Relaxed structures: NaCrSe2

The outermost plane of Na on both faces of a (11-20) film of NaCrSe2 was replaced by Cu, Ag or Hg. The film has 16 atoms in its cell. They relaxed, at the in-plane lattice that an earlier step gave it.

A (11-20) film of NaCrSe2, about 8 Å thick (on the ordered crystal's own axes), spin-polarized, relaxed in PBE (GPAW):
16
Lattice="7.1604 -0.0008 0 -1.9898 6.2289 0 0 0 18.6664" pbc="T T F"
Na 3.58 0 6.423
Se 0.809 1.55 6.419
Se 4.362 4.678 6.419
Cr -0.995 3.114 6.897
Na 2.585 3.114 8.104
Cr 0 0 8.279
Se 5.157 1.563 8.456
Se 0.013 4.665 8.456
Se 1.008 1.55 10.211
Se 4.162 4.678 10.211
Cr -0.995 3.114 10.388
Na 3.58 0 10.563
Cr 0 0 11.769
Se 5.357 1.563 12.248
Na 2.585 3.114 12.244
Se -0.186 4.665 12.248

A (11-20) film of NaCrSe2, about 8 Å thick (on the ordered crystal's own axes), with Cu for the outermost Na, spin-polarized, relaxed in PBE (GPAW):
16
Lattice="7.1604 -0.0008 0 -1.9898 6.2289 0 0 0 18.8288" pbc="T T F"
Se 0.717 1.543 6.327
Se 4.453 4.685 6.327
Cr -0.995 3.114 6.893
Na 2.585 3.114 7.765
Cu 3.58 0 7.972
Cr 0 0 8.116
Se 5.18 1.557 8.523
Se -0.01 4.672 8.523
Se 0.985 1.557 10.306
Se 4.185 4.671 10.306
Cr -0.995 3.114 10.713
Cu 2.585 3.114 10.857
Na 3.58 0 11.063
Cr 0 0 11.936
Se 5.448 1.571 12.502
Se -0.277 4.657 12.502

A (11-20) film of NaCrSe2, about 8 Å thick (on the ordered crystal's own axes), with Ag for the outermost Na, spin-polarized, relaxed in PBE (GPAW):
16
Lattice="7.1604 -0.0008 0 -1.9898 6.2289 0 0 0 18.8288" pbc="T T F"
Se 0.831 1.526 6.476
Se 4.34 4.702 6.476
Cr -0.995 3.114 6.9
Ag 3.58 0 7.152
Na 2.585 3.114 8.1
Cr 0 0 8.28
Se 5.192 1.583 8.508
Se -0.022 4.646 8.508
Se 0.973 1.531 10.321
Se 4.197 4.697 10.321
Cr -0.995 3.114 10.549
Na 3.58 0 10.729
Ag 2.585 3.114 11.677
Cr 0 0 11.929
Se 5.335 1.587 12.353
Se -0.164 4.641 12.353

A (11-20) film of NaCrSe2, about 8 Å thick (on the ordered crystal's own axes), with Hg for the outermost Na, spin-polarized, relaxed in PBE (GPAW):
16
Lattice="7.1604 -0.0008 0 -1.9898 6.2289 0 0 0 18.8288" pbc="T T F"
Hg 3.58 0 5.246
Se 0.446 1.615 6.307
Se 4.724 4.613 6.307
Cr -0.995 3.114 7.33
Na 2.585 3.114 7.599
Cr 0 0 8.256
Se 5.098 1.564 8.738
Se 0.073 4.664 8.738
Se 1.067 1.55 10.091
Se 4.103 4.678 10.091
Cr -0.995 3.114 10.573
Na 3.58 0 11.23
Cr 0 0 11.498
Se 5.719 1.499 12.522
Se -0.549 4.729 12.522
Hg 2.585 3.114 13.583
